Relaxed structures from a DFT study of Sr on C's site in C (Fd-3m)

They can include metastable forms and reference structures, such as a clean host or a free molecule. Learned potentials proposed many of the starting structures, and made any amorphous part.

A periodic cell (C127Sr, charge -2), relaxed in r2SCAN:
128
Lattice="7.1195 -7.1195 0 7.1195 0 7.1195 0 -7.1195 7.1195" pbc="T T T"
C 4.861 -3.97 1.323
C 3.145 -2.252 1.319
C 6.387 -5.481 1.637
C 1.603 -0.691 1.577
C 3.989 -4.889 2.229
C 2.228 -3.124 2.224
C 7.613 -8.489 2.257
C 5.74 -6.63 2.272
C 6.686 -7.555 3.111
C 4.861 -5.795 3.148
C 8.452 -5.789 3.109
C 3.111 -4.006 3.11
C 6.687 -3.97 3.148
C 1.326 -2.251 3.138
C 4.897 -2.221 3.108
C 3.145 -0.432 3.14
C 7.567 -10.235 4.002
C 5.791 -8.45 4
C 9.347 -8.456 4.011
C 4.003 -6.672 4.005
C 7.566 -6.673 4.002
C 2.228 -4.893 3.992
C 5.779 -4.889 4.017
C 4.004 -3.115 4.003
C 6.678 -9.346 4.891
C 4.898 -7.565 4.891
C 8.458 -7.564 4.895
C 3.145 -5.798 4.865
C 6.677 -5.783 4.895
C 10.238 -5.785 4.891
C 1.327 -3.979 4.866
C 4.898 -4.01 4.897
C 8.457 -4.004 4.891
C 6.687 -2.259 4.858
C 3.111 -2.223 4.894
C 4.862 -0.435 4.858
C 7.614 -11.979 5.747
C 2.266 -6.639 5.748
C 5.79 -10.237 5.787
C 9.347 -10.224 5.78
C 4.008 -8.452 5.785
C 7.566 -8.454 5.783
C 11.108 -8.46 5.776
C 5.787 -6.674 5.783
C 9.345 -6.675 5.783
C 4.015 -4.893 5.78
C 7.565 -4.895 5.783
C 5.779 -3.129 5.777
C 1.608 -5.536 6.424
C 6.389 -0.748 6.371
C 6.685 -11.126 6.683
C 4.897 -9.346 6.673
C 8.457 -9.342 6.673
C 3.12 -7.562 6.676
C 6.677 -7.565 6.672
C 10.232 -7.566 6.671
C 4.901 -5.785 6.672
C 8.457 -5.784 6.671
C 12.02 -5.795 6.683
C 3.145 -3.977 6.685
C 6.676 -4.008 6.67
C 10.238 -4.004 6.673
C 4.862 -2.26 6.682
C 8.452 -2.221 6.676
C 9.385 -11.979 7.527
C 12.86 -8.502 7.519
Sr 7.472 -13.793 7.559
C 5.74 -11.967 7.607
C 4.003 -10.233 7.566
C 7.565 -10.235 7.565
C 11.122 -10.236 7.558
C 2.264 -8.488 7.597
C 5.787 -8.454 7.563
C 9.344 -8.454 7.562
C 4.007 -6.675 7.562
C 7.565 -6.675 7.562
C 11.124 -6.675 7.563
C 5.786 -4.896 7.562
C 9.344 -4.895 7.562
C 7.565 -3.115 7.559
C 8.452 -11.128 8.448
C 12.02 -7.555 8.442
C 3.119 -5.788 8.448
C 6.685 -2.224 8.442
C 6.676 -9.342 8.454
C 10.238 -9.345 8.451
C 4.9 -7.565 8.452
C 8.457 -7.565 8.453
C 6.676 -5.785 8.453
C 10.232 -5.783 8.454
C 4.897 -4.004 8.452
C 8.457 -4.007 8.451
C 11.126 -12.017 9.338
C 5.779 -10.22 9.348
C 9.343 -10.235 9.339
C 12.91 -10.233 9.337
C 4.014 -8.457 9.344
C 7.565 -8.455 9.342
C 11.128 -8.451 9.338
C 5.786 -6.675 9.342
C 9.344 -6.675 9.342
C 7.566 -4.896 9.341
C 9.384 -13.831 9.376
C 7.531 -11.969 9.388
C 10.237 -11.126 10.23
C 8.456 -9.346 10.233
C 12.02 -9.342 10.229
C 6.676 -7.567 10.229
C 10.238 -7.564 10.233
C 4.897 -5.785 10.233
C 8.457 -5.786 10.229
C 6.678 -4.004 10.233
C 11.122 -13.797 11.121
C 9.342 -12.017 11.12
C 12.91 -12.02 11.125
C 7.56 -10.234 11.123
C 11.127 -10.234 11.122
C 5.778 -8.461 11.107
C 9.342 -8.453 11.123
C 7.566 -6.678 11.122
C 12.02 -11.128 12.015
C 10.236 -9.343 12.014
C 8.452 -7.561 12.015
C 6.686 -5.795 12.013
C 12.86 -13.84 12.854
C 11.128 -12.018 12.906
C 9.342 -10.234 12.904
C 7.532 -8.499 12.857

A periodic cell (C127Sr), relaxed in r2SCAN:
128
Lattice="7.1195 -7.1195 0 7.1195 0 7.1195 0 -7.1195 7.1195" pbc="T T T"
C 4.839 -3.945 1.345
C 3.147 -2.256 1.317
C 1.575 -0.682 1.477
C 6.323 -5.405 1.702
C 7.604 -8.486 2.231
C 3.97 -4.877 2.239
C 2.227 -3.122 2.221
C 5.708 -6.616 2.304
C 6.682 -7.546 3.113
C 8.441 -5.79 3.11
C 3.101 -4 3.118
C 1.336 -2.244 3.133
C 4.891 -2.209 3.117
C 3.135 -0.444 3.132
C 4.838 -5.771 3.172
C 6.663 -3.949 3.168
C 7.568 -10.236 4.001
C 5.791 -8.454 3.995
C 9.345 -8.455 4.01
C 3.998 -6.676 4.009
C 7.562 -6.671 4.007
C 2.225 -4.897 3.997
C 5.767 -4.878 4.037
C 3.999 -3.11 4.008
C 6.683 -9.346 4.89
C 4.902 -7.567 4.888
C 8.457 -7.564 4.895
C 3.144 -5.802 4.865
C 6.673 -5.781 4.9
C 10.24 -5.79 4.89
C 1.334 -3.986 4.876
C 4.89 -4.001 4.908
C 8.459 -4.013 4.886
C 6.688 -2.258 4.859
C 3.113 -2.222 4.896
C 4.875 -0.444 4.872
C 2.274 -6.678 5.733
C 7.602 -12.008 5.756
C 5.79 -10.24 5.782
C 9.344 -10.228 5.783
C 4.019 -8.463 5.773
C 7.566 -8.454 5.782
C 11.117 -8.456 5.781
C 5.787 -6.677 5.782
C 9.345 -6.675 5.782
C 4.009 -4.897 5.782
C 7.567 -4.898 5.782
C 5.784 -3.124 5.779
C 1.562 -5.643 6.45
C 6.526 -0.705 6.412
C 6.681 -11.122 6.688
C 4.902 -9.348 6.669
C 8.457 -9.342 6.672
C 3.137 -7.577 6.659
C 6.678 -7.565 6.671
C 10.235 -7.565 6.672
C 4.9 -5.788 6.67
C 8.458 -5.787 6.67
C 12.02 -5.79 6.693
C 3.134 -3.986 6.676
C 6.679 -4.01 6.669
C 10.242 -4.012 6.669
C 4.873 -2.247 6.674
C 8.471 -2.248 6.658
C 9.372 -12.009 7.525
C 12.895 -8.493 7.524
C 5.711 -11.931 7.614
C 3.998 -10.229 7.56
C 7.562 -10.229 7.566
C 11.126 -10.236 7.558
C 2.279 -8.508 7.556
C 5.788 -8.454 7.559
C 9.345 -8.454 7.562
C 4.012 -6.684 7.553
C 7.567 -6.676 7.56
C 11.12 -6.67 7.565
C 5.789 -4.9 7.559
C 9.345 -4.898 7.559
C 7.575 -3.124 7.552
Sr 7.349 -13.674 7.718
C 8.443 -11.124 8.447
C 10.24 -9.346 8.446
C 4.901 -7.567 8.449
C 8.457 -7.566 8.45
C 12.018 -7.543 8.446
C 3.12 -5.8 8.436
C 6.679 -5.788 8.449
C 4.901 -4.009 8.447
C 8.46 -4.011 8.449
C 6.693 -2.233 8.436
C 6.674 -9.336 8.455
C 10.228 -5.781 8.456
C 9.374 -13.832 9.346
C 11.126 -12.022 9.334
C 9.347 -10.24 9.335
C 12.912 -10.238 9.334
C 4.011 -8.456 9.34
C 7.567 -8.454 9.339
C 11.133 -8.454 9.335
C 5.788 -6.678 9.338
C 9.345 -6.677 9.339
C 7.568 -4.899 9.338
C 7.524 -11.939 9.414
C 5.768 -10.199 9.359
C 10.24 -11.132 10.223
C 8.459 -9.349 10.225
C 12.026 -9.346 10.223
C 6.679 -7.567 10.226
C 10.242 -7.567 10.225
C 4.9 -5.79 10.228
C 8.459 -5.788 10.227
C 6.683 -4.009 10.228
C 11.126 -13.797 11.12
C 9.346 -12.021 11.114
C 12.912 -12.022 11.119
C 7.565 -10.23 11.126
C 11.132 -10.241 11.114
C 5.785 -8.457 11.113
C 9.354 -8.463 11.106
C 7.574 -6.684 11.113
C 12.026 -11.133 12.009
C 10.245 -9.353 12.002
C 8.47 -7.578 11.99
C 6.694 -5.8 12.005
C 7.578 -8.512 12.844
C 12.897 -13.831 12.865
C 11.134 -12.021 12.901
C 9.354 -10.251 12.891

A periodic cell (C127Sr, atomic moments summing to 1.7 μB), relaxed in r2SCAN:
128
Lattice="7.1195 -7.1195 0 7.1195 0 7.1195 0 -7.1195 7.1195" pbc="T T T"
C 4.855 -3.963 1.337
C 3.142 -2.25 1.327
C 1.582 -0.661 1.548
C 6.405 -5.455 1.661
C 3.986 -4.887 2.232
C 2.228 -3.123 2.225
C 7.596 -8.48 2.251
C 5.74 -6.628 2.283
C 6.684 -7.549 3.117
C 8.454 -5.784 3.122
C 3.11 -4.005 3.114
C 1.338 -2.247 3.137
C 4.896 -2.222 3.111
C 3.142 -0.438 3.14
C 4.856 -5.782 3.155
C 6.681 -3.96 3.16
C 7.566 -10.234 4.005
C 5.79 -8.451 4.004
C 9.347 -8.454 4.014
C 4 -6.673 4.01
C 7.566 -6.67 4.011
C 2.228 -4.895 3.996
C 5.778 -4.886 4.024
C 4.001 -3.115 4.005
C 6.682 -2.269 4.85
C 6.681 -9.343 4.896
C 4.899 -7.563 4.894
C 8.458 -7.563 4.899
C 3.141 -5.792 4.87
C 6.676 -5.782 4.901
C 10.239 -5.784 4.896
C 1.338 -3.982 4.872
C 4.896 -4.008 4.899
C 8.46 -4.007 4.896
C 3.111 -2.224 4.895
C 4.856 -0.447 4.854
C 7.596 -11.988 5.759
C 5.791 -10.235 5.789
C 9.347 -10.225 5.785
C 4.011 -8.454 5.785
C 7.566 -8.452 5.787
C 11.105 -8.461 5.777
C 2.262 -6.657 5.756
C 5.787 -6.675 5.786
C 9.345 -6.673 5.785
C 4.014 -4.892 5.782
C 7.568 -4.897 5.787
C 5.779 -3.134 5.777
C 6.405 -0.774 6.349
C 1.585 -5.566 6.461
C 6.685 -11.121 6.69
C 4.899 -9.344 6.676
C 8.458 -9.34 6.676
C 3.127 -7.561 6.678
C 6.678 -7.563 6.676
C 10.231 -7.565 6.674
C 4.901 -5.784 6.674
C 8.459 -5.785 6.675
C 12.018 -5.796 6.686
C 3.143 -3.978 6.682
C 6.676 -4.012 6.672
C 10.239 -4.006 6.675
C 4.855 -2.266 6.672
C 8.454 -2.233 6.674
C 9.385 -11.982 7.549
C 12.858 -8.514 7.52
Sr 7.366 -13.796 7.564
C 5.739 -11.955 7.61
C 4 -10.23 7.566
C 7.566 -10.227 7.569
C 11.12 -10.238 7.564
C 2.264 -8.485 7.581
C 5.788 -8.452 7.564
C 9.345 -8.453 7.566
C 4.013 -6.675 7.564
C 7.567 -6.674 7.564
C 11.121 -6.674 7.564
C 5.788 -4.897 7.565
C 9.345 -4.896 7.564
C 7.566 -3.121 7.56
C 12.018 -7.553 8.443
C 6.685 -2.228 8.439
C 8.454 -11.116 8.454
C 6.676 -9.337 8.458
C 10.238 -9.343 8.454
C 4.901 -7.565 8.455
C 8.458 -7.563 8.454
C 3.127 -5.788 8.451
C 6.678 -5.786 8.454
C 10.231 -5.783 8.455
C 4.899 -4.005 8.453
C 8.457 -4.009 8.453
C 11.13 -12.014 9.345
C 9.347 -10.232 9.344
C 12.91 -10.233 9.341
C 4.014 -8.457 9.346
C 7.568 -8.452 9.342
C 11.13 -8.451 9.34
C 5.787 -6.674 9.343
C 9.345 -6.675 9.343
C 7.566 -4.897 9.342
C 9.383 -13.811 9.374
C 7.551 -11.95 9.408
C 5.778 -10.215 9.352
C 10.241 -11.122 10.235
C 8.46 -9.342 10.232
C 12.024 -9.34 10.23
C 6.676 -7.567 10.228
C 10.239 -7.564 10.233
C 4.899 -5.786 10.235
C 8.457 -5.786 10.231
C 6.681 -4.005 10.233
C 11.119 -13.795 11.12
C 9.348 -12.014 11.125
C 12.91 -12.017 11.125
C 7.57 -10.234 11.125
C 11.133 -10.233 11.124
C 5.778 -8.462 11.104
C 9.348 -8.455 11.122
C 7.567 -6.679 11.118
C 12.024 -11.128 12.019
C 10.241 -9.345 12.014
C 8.454 -7.565 12.006
C 6.684 -5.799 12.011
C 12.859 -13.84 12.846
C 7.551 -8.517 12.842
C 11.13 -12.018 12.908
C 9.348 -10.237 12.904

A periodic cell (C127Sr, charge +2, atomic moments summing to 1.6 μB), relaxed in r2SCAN:
128
Lattice="7.1195 -7.1195 0 7.1195 0 7.1195 0 -7.1195 7.1195" pbc="T T T"
C 3.141 -2.245 1.338
C 4.857 -3.955 1.357
C 1.589 -0.664 1.56
C 6.449 -5.431 1.687
C 3.987 -4.879 2.24
C 2.227 -3.119 2.231
C 7.584 -8.478 2.256
C 5.754 -6.618 2.299
C 6.69 -7.543 3.134
C 8.46 -5.772 3.141
C 3.109 -3.999 3.121
C 1.338 -2.246 3.144
C 4.89 -2.215 3.113
C 3.14 -0.441 3.142
C 4.858 -5.762 3.165
C 6.669 -3.946 3.173
C 7.564 -10.23 4.008
C 9.347 -8.452 4.017
C 5.791 -8.448 4.01
C 4.004 -6.673 4.015
C 7.573 -6.663 4.024
C 2.227 -4.889 4
C 5.778 -4.878 4.037
C 4.002 -3.111 4.009
C 6.669 -2.275 4.845
C 6.684 -9.338 4.901
C 4.903 -7.558 4.901
C 8.463 -7.559 4.906
C 3.14 -5.781 4.875
C 6.679 -5.777 4.91
C 10.247 -5.783 4.904
C 1.338 -3.975 4.873
C 4.89 -4.006 4.905
C 8.465 -4.004 4.902
C 3.109 -2.223 4.897
C 4.858 -0.459 4.853
C 7.584 -11.983 5.761
C 5.791 -10.228 5.791
C 9.347 -10.222 5.786
C 4.015 -8.452 5.787
C 11.107 -8.462 5.777
C 7.57 -8.448 5.791
C 2.257 -6.673 5.763
C 5.791 -6.671 5.792
C 9.351 -6.67 5.792
C 4.013 -4.892 5.79
C 7.573 -4.894 5.792
C 5.778 -3.139 5.776
C 6.451 -0.789 6.331
C 1.589 -5.558 6.456
C 6.69 -11.105 6.696
C 4.903 -9.338 6.68
C 8.462 -9.333 6.68
C 3.132 -7.559 6.68
C 6.683 -7.559 6.68
C 10.237 -7.563 6.676
C 4.904 -5.782 6.679
C 8.463 -5.782 6.68
C 12.025 -5.797 6.695
C 3.141 -3.977 6.679
C 6.679 -4.012 6.675
C 10.247 -4.006 6.681
C 4.858 -2.266 6.661
C 8.46 -2.244 6.67
C 12.874 -8.52 7.516
Sr 7.272 -13.794 7.564
C 9.377 -11.984 7.57
C 5.753 -11.94 7.621
C 4.004 -10.224 7.567
C 7.573 -10.216 7.575
C 11.124 -10.236 7.569
C 2.258 -8.477 7.566
C 5.791 -8.446 7.568
C 9.351 -8.447 7.569
C 4.016 -6.671 7.568
C 7.571 -6.671 7.568
C 11.125 -6.67 7.568
C 5.791 -4.895 7.568
C 9.351 -4.894 7.567
C 7.573 -3.126 7.561
C 12.025 -7.544 8.441
C 6.69 -2.237 8.44
C 8.46 -11.098 8.467
C 6.679 -9.329 8.462
C 10.247 -9.335 8.455
C 4.904 -7.559 8.457
C 8.463 -7.559 8.456
C 3.132 -5.783 8.456
C 6.683 -5.782 8.456
C 10.237 -5.779 8.46
C 4.903 -4.003 8.456
C 8.463 -4.008 8.457
C 11.134 -12.009 9.349
C 12.911 -10.233 9.345
C 4.013 -8.449 9.347
C 7.573 -8.447 9.345
C 11.142 -8.447 9.344
C 5.791 -6.67 9.344
C 9.351 -6.672 9.345
C 7.57 -4.894 9.345
C 9.377 -13.788 9.373
C 7.574 -11.927 9.431
C 5.778 -10.202 9.36
C 9.36 -10.221 9.351
C 10.247 -11.119 10.239
C 8.465 -9.337 10.234
C 12.03 -9.338 10.235
C 6.679 -7.564 10.227
C 10.247 -7.558 10.232
C 4.903 -5.783 10.235
C 8.463 -5.782 10.23
C 6.684 -4.003 10.235
C 11.123 -13.789 11.122
C 9.36 -12.007 11.137
C 12.911 -12.013 11.125
C 7.578 -10.23 11.128
C 11.137 -10.23 11.127
C 5.778 -8.463 11.099
C 9.36 -8.454 11.118
C 7.573 -6.678 11.113
C 12.03 -11.123 12.02
C 10.248 -9.342 12.016
C 8.46 -7.569 11.995
C 6.69 -5.798 12.002
C 12.874 -13.842 12.838
C 7.575 -8.533 12.826
C 11.142 -12.013 12.911
C 9.36 -10.24 12.905

A periodic cell (C127Sr, charge +4), relaxed in r2SCAN:
128
Lattice="7.1195 -7.1195 0 7.1195 0 7.1195 0 -7.1195 7.1195" pbc="T T T"
C 4.854 -3.962 1.362
C 3.154 -2.263 1.36
C 1.628 -0.722 1.609
C 6.376 -5.455 1.661
C 7.575 -8.478 2.248
C 3.983 -4.885 2.233
C 2.232 -3.134 2.229
C 5.749 -6.648 2.268
C 6.684 -7.55 3.131
C 8.446 -5.788 3.132
C 3.114 -4.005 3.114
C 4.897 -2.223 3.113
C 4.855 -5.755 3.157
C 6.655 -3.959 3.16
C 1.366 -2.261 3.151
C 3.152 -0.471 3.152
C 7.551 -10.234 4.005
C 5.784 -8.456 4.005
C 9.351 -8.459 4.024
C 4 -6.686 4.01
C 7.566 -6.673 4.019
C 2.231 -4.89 3.986
C 5.779 -4.885 4.028
C 4.005 -3.115 4.005
C 6.656 -2.27 4.849
C 6.678 -9.341 4.898
C 4.9 -7.563 4.897
C 8.457 -7.564 4.905
C 3.152 -5.758 4.858
C 6.676 -5.783 4.905
C 10.235 -5.785 4.898
C 1.365 -3.969 4.859
C 4.897 -4.007 4.897
C 8.457 -4.007 4.897
C 3.114 -2.224 4.896
C 4.855 -0.473 4.853
C 7.574 -11.99 5.762
C 5.784 -10.233 5.783
C 9.351 -10.215 5.78
C 4.009 -8.457 5.782
C 7.564 -8.451 5.787
C 11.103 -8.463 5.777
C 2.252 -6.67 5.762
C 5.789 -6.676 5.787
C 9.344 -6.672 5.787
C 4.024 -4.889 5.78
C 7.567 -4.897 5.787
C 5.778 -3.138 5.775
C 6.377 -0.773 6.348
C 1.627 -5.508 6.4
C 4.854 -2.267 6.648
C 6.683 -11.107 6.69
C 4.899 -9.341 6.676
C 8.457 -9.334 6.675
C 3.136 -7.556 6.684
C 6.678 -7.562 6.677
C 10.227 -7.566 6.673
C 4.907 -5.784 6.674
C 8.455 -5.785 6.675
C 12.005 -5.796 6.687
C 3.153 -3.967 6.65
C 6.676 -4.015 6.673
C 10.235 -4.008 6.675
C 8.446 -2.243 6.678
C 12.867 -8.501 7.539
Sr 7.46 -13.794 7.565
C 5.747 -11.967 7.59
C 9.374 -11.989 7.559
C 4 -10.229 7.553
C 7.566 -10.219 7.566
C 11.12 -10.239 7.576
C 2.256 -8.481 7.57
C 5.788 -8.452 7.563
C 9.344 -8.451 7.566
C 4.022 -6.675 7.564
C 7.567 -6.674 7.564
C 11.111 -6.674 7.564
C 5.788 -4.896 7.566
C 9.344 -4.898 7.563
C 7.566 -3.129 7.563
C 12.005 -7.552 8.441
C 3.136 -5.794 8.445
C 6.684 -2.241 8.439
C 8.446 -11.105 8.45
C 6.676 -9.334 8.456
C 10.235 -9.34 8.454
C 4.907 -7.565 8.455
C 8.455 -7.563 8.453
C 6.678 -5.787 8.452
C 10.226 -5.783 8.456
C 4.9 -4.007 8.454
C 8.457 -4.015 8.454
C 11.128 -12.011 9.347
C 9.348 -10.23 9.346
C 12.904 -10.235 9.346
C 4.025 -8.46 9.349
C 7.567 -8.452 9.342
C 11.127 -8.453 9.344
C 5.788 -6.673 9.343
C 9.343 -6.676 9.341
C 7.563 -4.897 9.342
C 9.373 -13.799 9.368
C 7.552 -11.966 9.391
C 5.778 -10.21 9.354
C 10.236 -11.124 10.234
C 8.456 -9.341 10.232
C 12.018 -9.342 10.232
C 6.676 -7.566 10.224
C 10.235 -7.563 10.231
C 4.899 -5.786 10.232
C 8.457 -5.784 10.224
C 6.678 -4.008 10.231
C 11.12 -13.781 11.119
C 9.348 -12.012 11.127
C 12.903 -12.012 11.123
C 7.577 -10.234 11.124
C 11.127 -10.233 11.124
C 5.779 -8.464 11.101
C 9.348 -8.456 11.121
C 7.566 -6.676 11.11
C 12.017 -11.126 12.016
C 10.235 -9.344 12.015
C 8.446 -7.561 11.997
C 6.684 -5.799 11.998
C 12.868 -13.819 12.861
C 11.127 -12.014 12.904
C 9.348 -10.238 12.902
C 7.552 -8.501 12.858

A periodic cell (C127Sr, charge +4, atomic moments summing to 1.7 μB), relaxed in r2SCAN:
128
Lattice="7.1195 -7.1195 0 7.1195 0 7.1195 0 -7.1195 7.1195" pbc="T T T"
C 3.154 -2.264 1.349
C 4.854 -3.963 1.354
C 6.37 -5.474 1.641
C 1.636 -0.738 1.623
C 3.986 -4.887 2.23
C 2.233 -3.133 2.228
C 7.576 -8.489 2.255
C 5.751 -6.66 2.261
C 6.683 -7.555 3.128
C 8.445 -5.794 3.128
C 3.113 -4.006 3.112
C 1.354 -2.262 3.15
C 4.896 -2.223 3.111
C 4.854 -5.763 3.154
C 6.651 -3.965 3.152
C 3.155 -0.461 3.152
C 7.553 -10.234 4.002
C 5.783 -8.457 4.004
C 9.352 -8.46 4.02
C 4.006 -6.686 4.002
C 7.565 -6.676 4.016
C 2.233 -4.89 3.985
C 5.779 -4.889 4.022
C 4.006 -3.115 4.003
C 6.677 -9.342 4.895
C 4.899 -7.564 4.895
C 8.457 -7.566 4.901
C 3.155 -5.769 4.853
C 6.675 -5.785 4.902
C 10.232 -5.785 4.895
C 1.354 -3.968 4.855
C 4.896 -4.007 4.895
C 8.453 -4.008 4.895
C 6.651 -2.265 4.852
C 3.113 -2.225 4.894
C 4.854 -0.467 4.851
C 7.575 -11.98 5.75
C 2.267 -6.664 5.745
C 5.782 -10.232 5.78
C 9.352 -10.217 5.777
C 4.008 -8.457 5.78
C 7.564 -8.453 5.785
C 11.106 -8.462 5.775
C 5.788 -6.676 5.785
C 9.343 -6.674 5.785
C 4.024 -4.889 5.777
C 7.566 -4.898 5.786
C 5.779 -3.135 5.776
C 1.636 -5.492 6.382
C 6.37 -0.756 6.364
C 6.682 -11.108 6.682
C 4.899 -9.342 6.673
C 8.457 -9.336 6.671
C 3.134 -7.557 6.68
C 6.677 -7.563 6.673
C 10.226 -7.566 6.672
C 4.904 -5.784 6.671
C 8.455 -5.787 6.674
C 11.998 -5.793 6.682
C 3.154 -3.967 6.657
C 6.675 -4.015 6.672
C 10.232 -4.007 6.673
C 4.853 -2.267 6.65
C 8.445 -2.241 6.681
C 12.869 -8.494 7.547
Sr 7.547 -13.794 7.563
C 5.75 -11.974 7.577
C 9.386 -11.977 7.552
C 4.006 -10.235 7.551
C 7.564 -10.22 7.562
C 11.125 -10.234 7.573
C 2.268 -8.493 7.573
C 5.788 -8.452 7.561
C 9.343 -8.452 7.563
C 4.021 -6.675 7.562
C 7.565 -6.675 7.562
C 11.113 -6.675 7.562
C 5.788 -4.898 7.563
C 9.343 -4.897 7.561
C 7.564 -3.129 7.563
C 8.445 -11.108 8.443
C 8.454 -7.562 8.45
C 11.998 -7.556 8.443
C 3.134 -5.793 8.444
C 6.682 -2.241 8.442
C 6.675 -9.335 8.453
C 10.232 -9.343 8.451
C 4.904 -7.566 8.453
C 6.677 -5.786 8.451
C 10.226 -5.784 8.453
C 4.899 -4.008 8.451
C 8.457 -4.014 8.453
C 11.128 -12.012 9.344
C 5.779 -10.214 9.348
C 9.345 -10.233 9.345
C 12.902 -10.237 9.344
C 4.025 -8.461 9.348
C 7.566 -8.451 9.339
C 11.121 -8.457 9.345
C 5.788 -6.673 9.339
C 9.343 -6.675 9.339
C 7.564 -4.897 9.34
C 9.387 -13.806 9.379
C 7.551 -11.978 9.377
C 10.234 -11.125 10.231
C 8.453 -9.341 10.229
C 12.016 -9.344 10.231
C 6.675 -7.565 10.222
C 10.232 -7.564 10.23
C 4.899 -5.786 10.23
C 8.456 -5.783 10.223
C 6.677 -4.007 10.23
C 11.125 -13.783 11.123
C 9.345 -12.012 11.122
C 12.902 -12.012 11.12
C 7.576 -10.235 11.122
C 11.124 -10.234 11.122
C 5.779 -8.461 11.102
C 9.345 -8.457 11.121
C 7.564 -6.674 11.108
C 12.015 -11.125 12.013
C 10.234 -9.344 12.013
C 8.444 -7.556 11.996
C 6.682 -5.794 11.996
C 12.87 -13.809 12.864
C 11.122 -12.012 12.899
C 9.345 -10.236 12.899
C 7.551 -8.49 12.866

A periodic cell (C127Sr, charge -1, atomic moments summing to 0.9 μB), relaxed in r2SCAN:
128
Lattice="7.1195 -7.1195 0 7.1195 0 7.1195 0 -7.1195 7.1195" pbc="T T T"
C 4.858 -3.963 1.333
C 3.144 -2.248 1.317
C 1.573 -0.635 1.514
C 6.399 -5.441 1.674
C 7.617 -8.477 2.241
C 3.987 -4.887 2.231
C 2.229 -3.121 2.219
C 5.74 -6.626 2.287
C 6.692 -7.551 3.112
C 8.462 -5.786 3.113
C 3.11 -4.005 3.111
C 1.333 -2.245 3.13
C 4.897 -2.221 3.105
C 3.143 -0.433 3.131
C 4.859 -5.783 3.155
C 6.688 -3.962 3.155
C 7.573 -10.236 4.001
C 5.797 -8.451 3.998
C 9.349 -8.455 4.004
C 4.005 -6.674 4.006
C 7.573 -6.67 4.004
C 2.229 -4.897 3.996
C 5.782 -4.886 4.023
C 4.004 -3.116 4
C 6.689 -2.27 4.847
C 4.859 -0.449 4.847
C 6.687 -9.346 4.89
C 4.904 -7.566 4.89
C 8.462 -7.565 4.893
C 3.143 -5.8 4.869
C 6.681 -5.783 4.896
C 10.245 -5.787 4.89
C 1.333 -3.988 4.872
C 4.897 -4.012 4.896
C 8.466 -4.008 4.891
C 3.11 -2.227 4.889
C 7.617 -11.995 5.761
C 5.797 -10.238 5.785
C 9.349 -10.231 5.781
C 4.017 -8.455 5.782
C 7.571 -8.454 5.782
C 11.108 -8.466 5.77
C 2.267 -6.652 5.758
C 5.792 -6.676 5.782
C 9.35 -6.675 5.78
C 4.014 -4.897 5.782
C 7.572 -4.897 5.781
C 5.782 -3.138 5.77
C 6.401 -0.79 6.329
C 1.574 -5.598 6.485
C 6.691 -11.124 6.685
C 4.905 -9.347 6.671
C 8.463 -9.343 6.672
C 3.129 -7.567 6.67
C 6.683 -7.566 6.671
C 10.235 -7.568 6.668
C 4.905 -5.787 6.671
C 8.463 -5.786 6.67
C 12.023 -5.799 6.683
C 3.144 -3.984 6.684
C 6.682 -4.012 6.668
C 10.246 -4.007 6.671
C 4.859 -2.27 6.667
C 8.464 -2.23 6.669
C 9.387 -11.992 7.536
C 12.861 -8.522 7.512
Sr 7.288 -13.797 7.564
C 5.741 -11.95 7.609
C 4.005 -10.231 7.563
C 7.573 -10.232 7.566
C 11.125 -10.241 7.558
C 2.267 -8.481 7.584
C 5.792 -8.454 7.561
C 9.35 -8.456 7.561
C 4.014 -6.676 7.559
C 7.572 -6.676 7.56
C 11.124 -6.676 7.56
C 5.792 -4.898 7.56
C 9.35 -4.897 7.559
C 7.573 -3.12 7.554
C 10.245 -9.346 8.449
C 4.905 -7.565 8.449
C 12.023 -7.554 8.438
C 3.129 -5.786 8.449
C 6.683 -5.787 8.45
C 8.462 -4.009 8.448
C 6.692 -2.228 8.436
C 8.464 -11.122 8.451
C 6.682 -9.34 8.453
C 8.463 -7.566 8.45
C 10.235 -5.784 8.452
C 4.904 -4.006 8.45
C 11.135 -12.018 9.339
C 5.781 -10.214 9.35
C 9.353 -10.234 9.34
C 12.916 -10.234 9.334
C 4.015 -8.456 9.339
C 7.572 -8.455 9.339
C 11.136 -8.453 9.337
C 5.792 -6.676 9.338
C 9.35 -6.678 9.34
C 7.571 -4.897 9.339
C 9.386 -13.82 9.362
C 7.559 -11.952 9.402
C 10.247 -11.126 10.23
C 8.465 -9.345 10.23
C 12.03 -9.343 10.226
C 6.681 -7.569 10.224
C 10.246 -7.566 10.23
C 4.905 -5.786 10.231
C 8.462 -5.788 10.227
C 6.686 -4.006 10.23
C 11.125 -13.798 11.114
C 9.353 -12.017 11.121
C 12.917 -12.021 11.123
C 7.572 -10.236 11.12
C 11.136 -10.235 11.12
C 5.782 -8.466 11.099
C 9.353 -8.456 11.118
C 7.573 -6.682 11.117
C 12.029 -11.129 12.013
C 10.247 -9.346 12.01
C 8.464 -7.567 12.007
C 6.692 -5.801 12.009
C 12.861 -13.845 12.834
C 7.56 -8.518 12.838
C 11.136 -12.019 12.903
C 9.354 -10.238 12.901
